Relaxed structures: TaNbO5

In TaNbO5, a fraction x of the Nb atoms was replaced by V. Every composition used one cell of 14 atoms with 2 of these sites, and the atoms and the lattice relaxed.

Ta2NbVO10 (Pm), relaxed in PBE (VASP):
{"group": "Pm", "cell": {"a": 5.657, "b": 3.538, "c": 11.924, "beta": 91.17}, "sites": [["Nb", "1b", 0.8554, 0.5, 0.8635], ["O", "1a", 0.2214, 0, 0.6094], ["O", "1a", 0.224, 0, 0.1303], ["O", "1a", 0.7347, 0, 0.8914], ["O", "1a", 0.7838, 0, 0.381], ["O", "1b", 0.0279, 0.5, 0.0022], ["O", "1b", 0.1016, 0.5, 0.7678], ["O", "1b", 0.4027, 0.5, 0.2602], ["O", "1b", 0.4999, 0.5, 0.4965], ["O", "1b", 0.6014, 0.5, 0.733], ["O", "1b", 0.9056, 0.5, 0.2235], ["Ta", "1b", 0.342, 0.5, 0.6402], ["Ta", "1b", 0.6551, 0.5, 0.3561], ["V", "1b", 0.1446, 0.5, 0.145]]}

TaVO5 (P2/m), relaxed in PBE (VASP):
{"group": "P2/m", "cell": {"a": 5.511, "b": 3.466, "c": 11.885, "beta": 91.6}, "sites": [["O", "1b", 0, 0.5, 0], ["O", "1h", 0.5, 0.5, 0.5], ["O", "2m", 0.2036, 0, 0.6157], ["O", "2m", 0.2356, 0, 0.1214], ["O", "2n", 0.1049, 0.5, 0.7802], ["O", "2n", 0.3901, 0.5, 0.2638], ["Ta", "2n", 0.3448, 0.5, 0.6431], ["V", "2n", 0.1367, 0.5, 0.1388]]}
